Relaxed structures from a DFT study of Ge (Fd-3m) with Sn on 0.781% of the Ge sites (3.4×10²⁰ cm⁻³); periodic array of neutral dopants, at the undoped r2SCAN lattice

They can include metastable forms, forms that only their symmetry keeps from distorting, and reference structures, such as a clean host or a free molecule. Many lattices were held, and may come from another functional.

A doped cell (127 Ge and 1 Sn atoms), relaxed in r2SCAN on the undoped crystal's lattice:
128
Lattice="0 11.353 11.353 11.353 0 11.353 11.353 11.353 0" pbc="T T T"
Ge 0.731 0.707 0.731
Ge 3.547 3.547 0.709
Ge 6.387 6.387 0.709
Ge 9.227 9.203 0.731
Ge 3.548 0.71 3.548
Ge 0.709 3.547 3.547
Ge 6.387 3.547 3.549
Ge 3.548 6.386 3.548
Ge 9.223 6.386 3.548
Ge 6.387 9.225 3.547
Ge 12.063 9.224 3.549
Ge 9.224 12.063 3.553
Ge 4.967 4.967 4.967
Ge 7.804 7.805 4.966
Ge 10.645 10.642 4.969
Ge 13.482 13.482 4.966
Ge 6.365 0.707 6.365
Ge 3.549 3.547 6.387
Ge 9.227 3.569 6.365
Ge 0.709 6.387 6.387
Ge 6.387 6.385 6.387
Ge 12.063 6.387 6.385
Ge 3.547 9.225 6.387
Ge 9.223 9.224 6.386
Ge 14.9 9.224 6.385
Ge 6.386 12.061 6.386
Ge 12.063 12.064 6.386
Ge 9.225 14.901 6.386
Ge 7.808 4.968 7.808
Ge 4.966 7.805 7.804
Ge 10.645 7.807 7.804
Ge 7.805 10.643 7.805
Ge 13.48 10.642 7.804
Ge 10.644 13.482 7.805
Ge 16.319 13.479 7.808
Ge 13.482 16.32 7.804
Sn 9.224 0.71 9.224
Ge 6.365 3.569 9.227
Ge 12.084 3.569 9.222
Ge 3.548 6.386 9.223
Ge 9.224 6.391 9.224
Ge 14.901 6.386 9.225
Ge 0.731 9.203 9.227
Ge 6.386 9.224 9.223
Ge 12.063 9.224 9.225
Ge 17.718 9.203 9.222
Ge 3.553 12.063 9.224
Ge 9.224 12.063 9.224
Ge 14.896 12.063 9.224
Ge 6.386 14.901 9.225
Ge 12.063 14.901 9.223
Ge 9.224 17.734 9.224
Ge 10.641 4.968 10.641
Ge 7.804 7.807 10.645
Ge 13.482 7.805 10.644
Ge 4.969 10.642 10.645
Ge 10.644 10.643 10.644
Ge 16.319 10.646 10.641
Ge 7.805 13.482 10.644
Ge 13.48 13.483 10.645
Ge 10.645 16.318 10.645
Ge 16.309 16.331 10.643
Ge 13.493 19.147 10.643
Ge 19.086 13.554 10.715
Ge 9.222 3.569 12.084
Ge 6.385 6.387 12.063
Ge 12.062 6.385 12.062
Ge 3.549 9.224 12.063
Ge 9.225 9.224 12.063
Ge 14.902 9.225 12.062
Ge 6.386 12.064 12.063
Ge 12.063 12.061 12.063
Ge 17.718 12.065 12.084
Ge 9.223 14.901 12.063
Ge 14.9 14.901 12.063
Ge 12.063 17.738 12.063
Ge 13.481 4.967 13.481
Ge 10.644 7.805 13.482
Ge 16.32 7.806 13.481
Ge 7.804 10.642 13.48
Ge 13.482 10.643 13.482
Ge 19.161 10.646 13.483
Ge 4.966 13.482 13.482
Ge 10.645 13.483 13.48
Ge 16.309 13.482 13.493
Ge 21.994 13.479 13.483
Ge 7.804 16.32 13.482
Ge 13.482 16.32 13.482
Ge 19.158 16.331 13.493
Ge 10.643 19.147 13.493
Ge 16.32 19.158 13.482
Ge 13.493 21.996 13.493
Ge 9.225 6.386 14.901
Ge 6.385 9.224 14.9
Ge 12.062 9.225 14.902
Ge 9.224 12.063 14.896
Ge 14.901 12.062 14.901
Ge 12.063 14.901 14.9
Ge 17.738 14.901 14.901
Ge 14.901 17.739 14.901
Ge 13.481 7.806 16.32
Ge 10.641 10.646 16.319
Ge 16.319 10.643 16.319
Ge 7.808 13.479 16.319
Ge 13.493 13.482 16.309
Ge 19.157 13.483 16.322
Ge 10.643 16.331 16.309
Ge 16.32 16.32 16.32
Ge 21.997 16.32 16.319
Ge 19.158 19.147 16.309
Ge 13.482 19.158 16.32
Ge 16.309 21.996 16.309
Ge 9.222 9.203 17.718
Ge 12.084 12.065 17.718
Ge 14.901 14.901 17.738
Ge 17.738 17.738 17.738
Ge 10.715 13.554 19.086
Ge 19.086 21.924 19.086
Ge 13.483 10.646 19.161
Ge 16.322 13.483 19.157
Ge 13.493 16.331 19.158
Ge 19.157 16.318 19.157
Ge 16.309 19.147 19.158
Ge 21.994 19.157 19.161
Ge 13.483 13.479 21.994
Ge 16.319 16.32 21.997
Ge 19.161 19.157 21.994
Ge 22.068 21.924 22.068
